Relaxed structures: Mg2Rh2Al

In Mg2Rh2Al, one Mg atom in 12 was replaced by Cd or Pb. All runs used one cell of 30 atoms, in which the atoms and the lattice relaxed.

Mg2Rh2Al (P4/mbm), relaxed in SOGGA (VASP):
{"group": "P4/mbm", "cell": {"a": 6.277, "c": 4.106}, "sites": [["Al", "2b", 0, 0, 0.5], ["Mg", "4g", 0.1638, 0.6638, 0], ["Rh", "4h", 0.1435, 0.3565, 0.5]]}

Mg2Rh2Al (P4/mbm), relaxed in r2SCAN+rVV10 (our DFT code):
{"group": "P4/mbm", "cell": {"a": 6.29, "c": 4.107}, "sites": [["Al", "2b", 0, 0, 0.5], ["Mg", "4g", 0.1638, 0.6638, 0], ["Rh", "4h", 0.1442, 0.3558, 0.5]]}

Mg2Rh2Al (P4/mbm), relaxed in HSE06 (our DFT code):
{"group": "P4/mbm", "cell": {"a": 6.294, "c": 4.102}, "sites": [["Al", "2b", 0, 0, 0.5], ["Mg", "4g", 0.1631, 0.6631, 0], ["Rh", "4h", 0.1457, 0.3543, 0.5]]}

Mg2Rh2Al (P4/mbm), relaxed in HSE03 (our DFT code):
{"group": "P4/mbm", "cell": {"a": 6.301, "c": 4.101}, "sites": [["Al", "2b", 0, 0, 0.5], ["Mg", "4g", 0.163, 0.663, 0], ["Rh", "4h", 0.1457, 0.3543, 0.5]]}

Cd substituting for Mg in Mg2Rh2Al (P4/mbm), 1 in 12, relaxed in r2SCAN (our DFT code):
{"group": "Amm2", "cell": {"a": 12.422, "b": 8.901, "c": 8.918}, "sites": [["Al", "4e", 0.5, 0.2499, 0.2503], ["Al", "8f", 0.1683, 0.2491, 0.7495], ["Cd", "2a", 0, 0, 0.6612], ["Mg", "2a", 0, 0, 0.3364], ["Mg", "4c", 0.3338, 0, 0.3363], ["Mg", "4c", 0.3338, 0, 0.6641], ["Mg", "4d", 0, 0.1643, 0.0001], ["Mg", "8f", 0.3339, 0.1639, 0.0001], ["Rh", "2b", 0.5, 0, 0.1444], ["Rh", "2b", 0.5, 0, 0.8562], ["Rh", "4c", 0.1668, 0, 0.1456], ["Rh", "4c", 0.1687, 0, 0.8587], ["Rh", "4e", 0.5, 0.1443, 0.5005], ["Rh", "8f", 0.1684, 0.1449, 0.4982]]}

Cd substituting for Mg in Mg2Rh2Al (P4/mbm), 1 in 12, relaxed in PBEsol (our DFT code):
{"group": "Amm2", "cell": {"a": 12.378, "b": 8.882, "c": 8.898}, "sites": [["Al", "4e", 0.5, 0.2498, 0.2504], ["Al", "8f", 0.1679, 0.2489, 0.7493], ["Cd", "2a", 0, 0, 0.6611], ["Mg", "2a", 0, 0, 0.3372], ["Mg", "4c", 0.3337, 0, 0.6638], ["Mg", "4c", 0.3337, 0, 0.3366], ["Mg", "4d", 0, 0.164, 0.9999], ["Mg", "8f", 0.3338, 0.1635, 0.0001], ["Rh", "2b", 0.5, 0, 0.144], ["Rh", "2b", 0.5, 0, 0.8564], ["Rh", "4c", 0.1668, 0, 0.1454], ["Rh", "4c", 0.1683, 0, 0.8589], ["Rh", "4e", 0.5, 0.144, 0.5006], ["Rh", "8f", 0.1681, 0.1445, 0.4981]]}

Cd substituting for Mg in Mg2Rh2Al (P4/mbm), 1 in 12, relaxed in SOGGA (VASP):
{"group": "Amm2", "cell": {"a": 12.352, "b": 8.867, "c": 8.884}, "sites": [["Al", "4e", 0.5, 0.2498, 0.2505], ["Al", "8f", 0.1674, 0.2488, 0.7492], ["Cd", "2a", 0, 0, 0.6613], ["Mg", "2a", 0, 0, 0.3371], ["Mg", "4c", 0.3336, 0, 0.664], ["Mg", "4c", 0.3337, 0, 0.3364], ["Mg", "4d", 0, 0.1641, 0.9999], ["Mg", "8f", 0.3338, 0.1637, 0.0001], ["Rh", "2b", 0.5, 0, 0.1436], ["Rh", "2b", 0.5, 0, 0.8568], ["Rh", "4c", 0.1667, 0, 0.1451], ["Rh", "4c", 0.1683, 0, 0.8594], ["Rh", "4e", 0.5, 0.1436, 0.5006], ["Rh", "8f", 0.168, 0.1442, 0.498]]}

Cd substituting for Mg in Mg2Rh2Al (P4/mbm), 1 in 12, relaxed in r2SCAN+rVV10 (our DFT code):
{"group": "Amm2", "cell": {"a": 12.368, "b": 8.885, "c": 8.903}, "sites": [["Al", "4e", 0.5, 0.2499, 0.2504], ["Al", "8f", 0.1682, 0.249, 0.7494], ["Cd", "2a", 0, 0, 0.6611], ["Mg", "2a", 0, 0, 0.3365], ["Mg", "4c", 0.3337, 0, 0.3364], ["Mg", "4c", 0.3338, 0, 0.664], ["Mg", "4d", 0, 0.1642, 0], ["Mg", "8f", 0.3339, 0.1638, 0.0001], ["Rh", "2b", 0.5, 0, 0.1444], ["Rh", "2b", 0.5, 0, 0.8562], ["Rh", "4c", 0.1668, 0, 0.1456], ["Rh", "4c", 0.1687, 0, 0.8587], ["Rh", "4e", 0.5, 0.1443, 0.5005], ["Rh", "8f", 0.1683, 0.1449, 0.4981]]}

Cd substituting for Mg in Mg2Rh2Al (P4/mbm), 1 in 12, relaxed in HSE06 (our DFT code):
{"group": "Amm2", "cell": {"a": 12.361, "b": 8.891, "c": 8.91}, "sites": [["Al", "4e", 0.5, 0.2499, 0.2504], ["Al", "8f", 0.1685, 0.2488, 0.7493], ["Cd", "2a", 0, 0, 0.6607], ["Mg", "2a", 0, 0, 0.3371], ["Mg", "4c", 0.3338, 0, 0.3372], ["Mg", "4c", 0.3339, 0, 0.6632], ["Mg", "4d", 0, 0.1636, 0.9998], ["Mg", "8f", 0.334, 0.1631, 0], ["Rh", "2b", 0.5, 0, 0.146], ["Rh", "2b", 0.5, 0, 0.8547], ["Rh", "4c", 0.167, 0, 0.1474], ["Rh", "4c", 0.1695, 0, 0.8579], ["Rh", "4e", 0.5, 0.1459, 0.5005], ["Rh", "8f", 0.1686, 0.1465, 0.4978]]}

Cd substituting for Mg in Mg2Rh2Al (P4/mbm), 1 in 12, relaxed in HSE03 (our DFT code):
{"group": "Amm2", "cell": {"a": 12.361, "b": 8.9, "c": 8.918}, "sites": [["Al", "4e", 0.5, 0.2499, 0.2504], ["Al", "8f", 0.1686, 0.2487, 0.7493], ["Cd", "2a", 0, 0, 0.6607], ["Mg", "2a", 0, 0, 0.3372], ["Mg", "4c", 0.3338, 0, 0.3372], ["Mg", "4c", 0.3339, 0, 0.6632], ["Mg", "4d", 0, 0.1636, 0.9999], ["Mg", "8f", 0.3341, 0.163, 0], ["Rh", "2b", 0.5, 0, 0.1461], ["Rh", "2b", 0.5, 0, 0.8547], ["Rh", "4c", 0.167, 0, 0.1475], ["Rh", "4c", 0.1695, 0, 0.8579], ["Rh", "4e", 0.5, 0.1459, 0.5005], ["Rh", "8f", 0.1687, 0.1465, 0.4978]]}

Pb substituting for Mg in Mg2Rh2Al (P4/mbm), 1 in 12, relaxed in r2SCAN (our DFT code):
{"group": "Amm2", "cell": {"a": 12.468, "b": 8.932, "c": 8.919}, "sites": [["Al", "4e", 0.5, 0.2498, 0.25], ["Al", "8f", 0.1733, 0.2468, 0.252], ["Mg", "2a", 0, 0, 0.3285], ["Mg", "4c", 0.3341, 0, 0.338], ["Mg", "4c", 0.3364, 0, 0.6631], ["Mg", "4d", 0, 0.1634, 0.0019], ["Mg", "8f", 0.3355, 0.1631, 0.9997], ["Pb", "2a", 0, 0, 0.6582], ["Rh", "2b", 0.5, 0, 0.1459], ["Rh", "2b", 0.5, 0, 0.856], ["Rh", "4c", 0.1678, 0, 0.1431], ["Rh", "4c", 0.169, 0, 0.8534], ["Rh", "4e", 0.5, 0.145, 0.5], ["Rh", "8f", 0.1691, 0.1474, 0.5014]]}

Pb substituting for Mg in Mg2Rh2Al (P4/mbm), 1 in 12, relaxed in PBEsol (our DFT code):
{"group": "Amm2", "cell": {"a": 12.416, "b": 8.914, "c": 8.906}, "sites": [["Al", "4e", 0.5, 0.2499, 0.25], ["Al", "8f", 0.1731, 0.2469, 0.2519], ["Mg", "2a", 0, 0, 0.3287], ["Mg", "4c", 0.3341, 0, 0.3381], ["Mg", "4c", 0.3362, 0, 0.6628], ["Mg", "4d", 0, 0.1631, 0.0017], ["Mg", "8f", 0.3354, 0.1628, 0.9998], ["Pb", "2a", 0, 0, 0.6587], ["Rh", "2b", 0.5, 0, 0.1455], ["Rh", "2b", 0.5, 0, 0.8564], ["Rh", "4c", 0.1679, 0, 0.1426], ["Rh", "4c", 0.1687, 0, 0.8538], ["Rh", "4e", 0.5, 0.1446, 0.5], ["Rh", "8f", 0.1687, 0.1468, 0.5015]]}

Pb substituting for Mg in Mg2Rh2Al (P4/mbm), 1 in 12, relaxed in SOGGA (VASP):
{"group": "Amm2", "cell": {"a": 12.393, "b": 8.897, "c": 8.888}, "sites": [["Al", "4e", 0.5, 0.25, 0.25], ["Al", "8f", 0.173, 0.2468, 0.252], ["Mg", "2a", 0, 0, 0.3287], ["Mg", "4c", 0.334, 0, 0.3379], ["Mg", "4c", 0.3361, 0, 0.663], ["Mg", "4d", 0, 0.1632, 0.0014], ["Mg", "8f", 0.3353, 0.163, 0.9998], ["Pb", "2a", 0, 0, 0.6589], ["Rh", "2b", 0.5, 0, 0.1451], ["Rh", "2b", 0.5, 0, 0.8568], ["Rh", "4c", 0.1679, 0, 0.142], ["Rh", "4c", 0.1683, 0, 0.8537], ["Rh", "4e", 0.5, 0.1442, 0.4999], ["Rh", "8f", 0.1684, 0.1463, 0.5018]]}

Pb substituting for Mg in Mg2Rh2Al (P4/mbm), 1 in 12, relaxed in r2SCAN+rVV10 (our DFT code):
{"group": "Amm2", "cell": {"a": 12.416, "b": 8.915, "c": 8.904}, "sites": [["Al", "4e", 0.5, 0.2499, 0.25], ["Al", "8f", 0.1733, 0.2469, 0.2519], ["Mg", "2a", 0, 0, 0.3286], ["Mg", "4c", 0.3341, 0, 0.3381], ["Mg", "4c", 0.3364, 0, 0.663], ["Mg", "4d", 0, 0.1632, 0.0018], ["Mg", "8f", 0.3355, 0.163, 0.9998], ["Pb", "2a", 0, 0, 0.6582], ["Rh", "2b", 0.5, 0, 0.1459], ["Rh", "2b", 0.5, 0, 0.856], ["Rh", "4c", 0.1678, 0, 0.143], ["Rh", "4c", 0.169, 0, 0.8535], ["Rh", "4e", 0.5, 0.145, 0.5001], ["Rh", "8f", 0.169, 0.1474, 0.5014]]}

Pb substituting for Mg in Mg2Rh2Al (P4/mbm), 1 in 12, relaxed in HSE06 (our DFT code):
{"group": "Amm2", "cell": {"a": 12.369, "b": 8.93, "c": 8.915}, "sites": [["Al", "4e", 0.5, 0.2497, 0.2503], ["Al", "8f", 0.1725, 0.2468, 0.2519], ["Mg", "2a", 0, 0, 0.3288], ["Mg", "4c", 0.3338, 0, 0.3392], ["Mg", "4c", 0.3365, 0, 0.6623], ["Mg", "4d", 0, 0.1621, 0.0014], ["Mg", "8f", 0.3355, 0.1622, 0.9997], ["Pb", "2a", 0, 0, 0.6577], ["Rh", "2b", 0.5, 0, 0.1483], ["Rh", "2b", 0.5, 0, 0.8544], ["Rh", "4c", 0.1682, 0, 0.1444], ["Rh", "4c", 0.1697, 0, 0.8514], ["Rh", "4e", 0.5, 0.1465, 0.5004], ["Rh", "8f", 0.1685, 0.1488, 0.5014]]}

Pb substituting for Mg in Mg2Rh2Al (P4/mbm), 1 in 12, relaxed in HSE03 (our DFT code):
{"group": "Amm2", "cell": {"a": 12.376, "b": 8.937, "c": 8.924}, "sites": [["Al", "4e", 0.5, 0.2498, 0.2502], ["Al", "8f", 0.1727, 0.2468, 0.2519], ["Mg", "2a", 0, 0, 0.3288], ["Mg", "4c", 0.3339, 0, 0.3391], ["Mg", "4c", 0.3365, 0, 0.6623], ["Mg", "4d", 0, 0.1622, 0.0014], ["Mg", "8f", 0.3355, 0.1622, 0.9997], ["Pb", "2a", 0, 0, 0.6578], ["Rh", "2b", 0.5, 0, 0.1481], ["Rh", "2b", 0.5, 0, 0.8545], ["Rh", "4c", 0.1682, 0, 0.1444], ["Rh", "4c", 0.1696, 0, 0.8516], ["Rh", "4e", 0.5, 0.1464, 0.5004], ["Rh", "8f", 0.1686, 0.1487, 0.5014]]}
